Relaxed structures: YbZnSn

Films of YbZnSn with (10-10) faces were cut to different thicknesses. Each has the bulk's composition, and bare surfaces. The in-plane lattice was held at the bulk's, and all atoms relaxed.

YbZnSn (P63mc), relaxed in r2SCAN:
{"group": "P6_3mc", "cell": {"a": 4.625, "c": 7.371}, "sites": [["Sn", "2b", "1/3", "2/3", 0.7743], ["Yb", "2a", 0, 0, 0.4992], ["Zn", "2b", "1/3", "2/3", 0.1868]]}

YbZnSn (P63mc), relaxed in PBEsol:
{"group": "P6_3mc", "cell": {"a": 4.599, "c": 7.185}, "sites": [["Sn", "2b", "1/3", "2/3", 0.7726], ["Yb", "2a", 0, 0, 0.4982], ["Zn", "2b", "1/3", "2/3", 0.1895]]}

The (10-10) surface of YbZnSn (P63mc), 4.0 Å film, relaxed in r2SCAN:
6
Lattice="4.6245 0 0 0 7.3712 0 0 0 15.6548" pbc="T T F"
Sn 0 5.114 6.519
Zn 0 2.513 6.808
Yb 2.312 0.037 7.198
Yb 2.312 3.723 8.457
Zn 0 6.199 8.847
Sn 0 1.428 9.136

The (10-10) surface of YbZnSn (P63mc), 4.0 Å film, relaxed in PBEsol:
6
Lattice="4.5978 0 0 0 7.1887 0 0 0 15.6548" pbc="T T F"
Sn 0 5.005 6.458
Zn 0 2.408 6.803
Yb 2.299 0.061 7.23
Yb 2.299 3.655 8.425
Zn 0 6.003 8.852
Sn 0 1.41 9.197

The (10-10) surface of YbZnSn (P63mc), 8.0 Å film, relaxed in r2SCAN:
12
Lattice="4.6245 0 0 0 7.3712 0 0 0 19.637" pbc="T T F"
Sn 0 5.315 6.381
Zn 0 2.543 6.509
Yb 2.312 7.321 7.473
Yb 2.312 3.743 7.896
Sn 0 1.582 9.072
Zn 0 5.881 9.09
Zn 2.312 2.196 10.547
Sn 2.312 5.267 10.565
Yb 0 0.058 11.741
Yb 0 3.635 12.164
Zn 2.312 6.228 13.128
Sn 2.312 1.629 13.256

The (10-10) surface of YbZnSn (P63mc), 8.0 Å film, relaxed in PBEsol:
12
Lattice="4.5978 0 0 0 7.1887 0 0 0 19.637" pbc="T T F"
Sn 0 5.212 6.381
Zn 0 2.391 6.495
Yb 2.299 7.169 7.527
Yb 2.299 3.645 7.864
Sn 0 1.574 9.12
Zn 0 5.739 9.091
Zn 2.299 2.145 10.546
Sn 2.299 5.169 10.517
Yb 0 0.051 11.773
Yb 0 3.575 12.11
Zn 2.299 5.986 13.142
Sn 2.299 1.618 13.256

The (10-10) surface of YbZnSn (P63mc), 11.9 Å film, relaxed in r2SCAN:
18
Lattice="4.6245 0 0 0 7.3712 0 0 0 23.6191" pbc="T T F"
Sn 0 5.332 6.362
Zn 0 2.534 6.51
Yb 2.312 7.37 7.385
Yb 2.312 3.784 7.867
Sn 0 1.527 9.098
Zn 0 5.954 9.059
Zn 2.312 2.209 10.431
Sn 2.312 5.386 10.488
Yb 0 3.64 11.753
Yb 0 7.325 11.866
Sn 2.312 1.7 13.131
Zn 2.312 5.894 13.188
Sn 0 5.213 14.521
Zn 0 2.268 14.56
Yb 2.312 0.099 15.752
Yb 2.312 3.684 16.234
Zn 0 6.219 17.109
Sn 0 1.646 17.258

The (10-10) surface of YbZnSn (P63mc), 11.9 Å film, relaxed in PBEsol:
18
Lattice="4.5978 0 0 0 7.1887 0 0 0 23.6191" pbc="T T F"
Sn 0 5.227 6.378
Zn 0 2.399 6.504
Yb 2.299 0.015 7.466
Yb 2.299 3.68 7.864
Sn 0 1.52 9.131
Zn 0 5.779 9.075
Zn 2.299 2.15 10.449
Sn 2.299 5.275 10.477
Yb 0 3.567 11.758
Yb 0 7.161 11.861
Sn 2.299 1.68 13.142
Zn 2.299 5.745 13.17
Zn 0 2.184 14.544
Sn 0 5.114 14.488
Yb 2.299 0.085 15.755
Yb 2.299 3.609 16.153
Zn 0 5.993 17.115
Sn 0 1.632 17.242

The (10-10) surface of YbZnSn (P63mc), 15.9 Å film, relaxed in r2SCAN:
24
Lattice="4.6245 0 0 0 7.3712 0 0 0 27.6013" pbc="T T F"
Sn 0 5.348 6.339
Zn 0 2.546 6.491
Yb 2.312 0.011 7.388
Yb 2.312 3.797 7.852
Zn 0 5.941 9.034
Sn 0 1.551 9.078
Zn 2.312 2.229 10.431
Sn 2.312 5.383 10.483
Yb 0 3.653 11.747
Yb 0 7.34 11.791
Sn 2.312 1.627 13.14
Zn 2.312 5.971 13.156
Zn 0 2.286 14.446
Sn 0 5.313 14.462
Yb 2.312 3.655 15.81
Yb 2.312 7.339 15.854
Sn 0 1.697 17.118
Zn 0 5.914 17.17
Sn 2.312 5.237 18.524
Zn 2.312 2.255 18.568
Yb 0 0.111 19.749
Yb 0 3.696 20.214
Zn 2.312 6.232 21.11
Sn 2.312 1.663 21.262

The (10-10) surface of YbZnSn (P63mc), 15.9 Å film, relaxed in PBEsol:
24
Lattice="4.5978 0 0 0 7.1887 0 0 0 27.6013" pbc="T T F"
Sn 0 5.244 6.364
Zn 0 2.401 6.488
Yb 2.299 0.025 7.479
Yb 2.299 3.69 7.85
Sn 0 1.546 9.12
Zn 0 5.77 9.061
Zn 2.299 2.176 10.455
Sn 2.299 5.262 10.48
Yb 0 3.579 11.774
Yb 0 7.172 11.803
Sn 2.299 1.609 13.144
Zn 2.299 5.8 13.15
Zn 0 2.206 14.451
Sn 0 5.204 14.457
Yb 2.299 3.577 15.799
Yb 2.299 7.173 15.827
Sn 0 1.668 17.121
Zn 0 5.771 17.147
Zn 2.299 2.176 18.541
Sn 2.299 5.141 18.482
Yb 0 0.096 19.751
Yb 0 3.619 20.122
Zn 2.299 5.995 21.113
Sn 2.299 1.649 21.237
